Trigonal Ru7Rh2Ni from first principles

The starting structure is that of Ru (P6_3/mmc), with 1/10 of the Ru replaced by Ni and 1/5 of the Ru replaced by Rh in one ordered arrangement.

Method
The geometry is from r2SCAN (our DFT code, 500 eV cutoff) under symmetry constraints. Values from PBEsol (our DFT code), the machine-learned potential PET-OMat-S and the hybrid HSE06 (our DFT code) follow a separate relaxation.

Computing times, on virtual CPUs of a shared AMD EPYC server
Method | k-points | One run
r2SCAN (our DFT code) | 13×13×2 | 1.9 min on 1 CPU
r2SCAN (VASP) | 13×13×2 | not given
PBEsol (our DFT code) | 13×13×2 | 66 s on 1 CPU
TM (VASP) | 13×13×2 | not given
r2SCAN (our DFT code, second run) | 13×13×2 | 98 s on 1 CPU
HSE06 (our DFT code) | 12×12×2 | 1.9 min on 8 CPUs
PET-OMat-S | n/a | under 1 s on 1 CPU
One run is the wall time to compute the 10-atom cell from scratch, at fixed geometry with those k-points, plus any analysis of its bands, orbitals and charges, which differs between methods.

The properties listed below are for a state with no moment on Ni. HSE06 tends to make a metal's bands too wide and its moments too large, so a GGA is often nearer to measurement. The density of states is a broadened average over interpolated bands, and can be 20% or more from the value at the Fermi level itself. The k-mesh alone can make changes of about 3% in the density of states, so its trend here is hardly resolved.

Structure
The crystal is trigonal (P3m1). Its primitive cell in fractional coordinates:
a, b, c = 2.695, 2.695, 21.138 Å; α, β, γ = 90°, 90°, 120°
Ni 0 0 0.7519
Ru 0.6667 0.3333 0.047
Ru 0 0 0.1465
Ru 0 0 0.3533
Ru 0.6667 0.3333 0.4528
Ru 0 0 0.5525
Ru 0.6667 0.3333 0.8466
Ru 0 0 0.9456
Rh 0.6667 0.3333 0.2496
Rh 0.6667 0.3333 0.6542

Stability
At 0 K, PBEsol finds no imaginary vibration at the zone centre. In r2SCAN it is unstable against its elements.

Properties
Method | Formation energy (eV/atom) | Bulk modulus (GPa) | Density of states within 0.4 eV of E_F (states/eV per atom) | Shear modulus (GPa)
r2SCAN | 0.031 | n/a | 1.01 | n/a
PBEsol | 0.023 | 320 | 1.03 | 171
PET-OMat-S | 0.018 | 271 | n/a | 142
HSE06 | 0.048 | n/a | 0.72 | n/a